Computed properties of Co4RuNiAl2 (Cmmm)

This crystal was built from Co4PtNiAl2 (Cmmm; itself made from Co2NiAl by substitution) by replacing Pt by Ru.

PBEsol: plane-wave DFT (VASP), gave the structure
MACE-MPA-0: machine-learned potential, relaxed for itself
r2SCAN-L: meta-GGA DFT (VASP), at the PBEsol geometry

Computing times, on virtual CPUs of a shared Intel Xeon server
Method | k-points | One run
PBEsol (VASP) | 9×9×7 | not given
r2SCAN-L (VASP) | 9×9×7 | not given
MACE-MPA-0 | n/a | under 1 s on 1 CPU
PBEsol+DMFT (w2dynamics) | 10×10×8 | 14 min on 8 CPUs
One run is the wall time to compute the 8-atom cell from scratch, at fixed geometry with those k-points, plus any analysis of its bands, orbitals and charges, which differs between methods. DMFT's k-points and times are for primitive cells, which can have fewer atoms, and one run covers its bands and all the iterations of its loop.

r2SCAN-L is an orbital-free form of r2SCAN, which takes the density's Laplacian in place of the kinetic energy density. The density of states is a broadened average over interpolated bands, and can be 20% or more from the value at the Fermi level itself. Bulk Co4RuNiAl2 was computed with parallel spins. At its relaxed geometry under PBEsol, the lower of two antiparallel starts ends within 15 meV per magnetic atom, so the true order is left open.

{"space_group": "Cmmm (No. 65)", "abc_angstrom": [5.072, 7.041, 5.06], "angles": [90, 90, 90], "sites": [["Al", "2a", 0, 0, 0], ["Al", "2c", 0, 0.5, 0.5], ["Co", "8m", 0.25, 0.25, 0.2459], ["Ni", "2b", 0, 0.5, 0], ["Ru", "2d", 0, 0, 0.5]]}

Property | PBEsol | MACE-MPA-0 | r2SCAN-L
Formation energy (eV/atom) | −0.192 | −0.201 | n/a
Spin moment per atom (μB) | 0.41 | n/a | 0.63
Volume per atom (Å³) | 11.29 | 11.90 | n/a
Bulk modulus (GPa) | n/a | 167 | n/a
Density of states at E_F (states/eV per atom) | 1.15 | n/a | 1.12

It has no band gap in PBEsol, and the states at the Fermi level are mainly Co d. Dynamical mean-field theory (PBEsol+DMFT in w2dynamics; U = 7.3 eV and J = 0.88 eV on Co d; U = 8.5 eV and J = 0.93 eV on Ni d; U = 4.7 eV and J = 0.62 eV on Ru d) describes the paramagnet at 600 K. Such results depend on U and J. The paramagnet is a Fermi liquid. It has a mass enhancement of 1.7 and no large unscreened d moment.

At 0 K, MACE-MPA-0 finds no imaginary vibration in a supercell of 64 atoms.